Cubic TaNb6Zn from first principles

This crystal was built from TaNb6Pd (Pm-3) by replacing Pd by Zn.

How was it computed?
The geometry is from r2SCAN (500 eV cutoff) under symmetry constraints. Values from the hybrid HSE06, PBEsol and the machine-learned potential MACE-MPA-0 follow a separate relaxation.

Computing times, on virtual CPUs of a shared AMD EPYC server
Method | k-points | One run
r2SCAN | 7×7×7 | 30 s on 1 CPU
PBEsol | 7×7×7 | 15 s on 1 CPU
r2SCAN+SOC | 7×7×7 | 55 s on 1 CPU
HSE06 | 6×6×6 | 48 s on 4 CPUs
MACE-MPA-0 | n/a | under 1 s on 1 CPU
PBEsol+DMFT (w2dynamics) | 8×8×8 | not given
One run is the wall time to compute the 8-atom cell from scratch, at fixed geometry with those k-points, plus any analysis of its bands, orbitals and charges, which differs between methods. DMFT's k-points and times are for primitive cells, which can have fewer atoms, and one run covers its bands and all the iterations of its loop.

HSE06 tends to make a metal's bands too wide and its moments too large, so a GGA is often nearer to measurement. The density of states is a broadened average over interpolated bands, and can be 20% or more from the value at the Fermi level itself.

Where are the atoms?
The crystal is cubic, Pm-3 (No. 200), with a = 5.217 Å. Its sites are Nb 6f (0, 1/2, 0.249); Zn 1b (1/2, 1/2, 1/2); Ta 1a (0, 0, 0).

What does the calculation predict?
Property | r2SCAN | HSE06 | PBEsol | MACE-MPA-0
Formation energy (eV/atom) | −0.010 | −0.008 | 0.007 | −0.009
Volume per atom (Å³) | 17.75 | 17.65 | 17.30 | 17.89
Bulk modulus (GPa) | n/a | 179 | 179 | 150
Density of states at E_F (states/eV per atom) | 1.08 | 0.84 | 1.10 | n/a
Shear modulus (GPa) | n/a | n/a | 57 | 58
Debye temperature from elasticity (K) | n/a | n/a | 316 | 317
Highest phonon at Γ (cm⁻¹) | n/a | 265 | 264 | 220

It has no band gap in r2SCAN, and the states at the Fermi level are mainly Nb d. It has none in HSE06 either. Dynamical mean-field theory (PBEsol+DMFT in w2dynamics; U = 3 eV and J = 0.48 eV on Nb d) describes the paramagnet at 600 K. Such results depend on U and J. The paramagnet is a Fermi liquid. It has a mass enhancement of 1.1 and no large unscreened d moment.

What is known of its stability?
At 0 K, r2SCAN finds no imaginary vibration in a supercell of 64 atoms.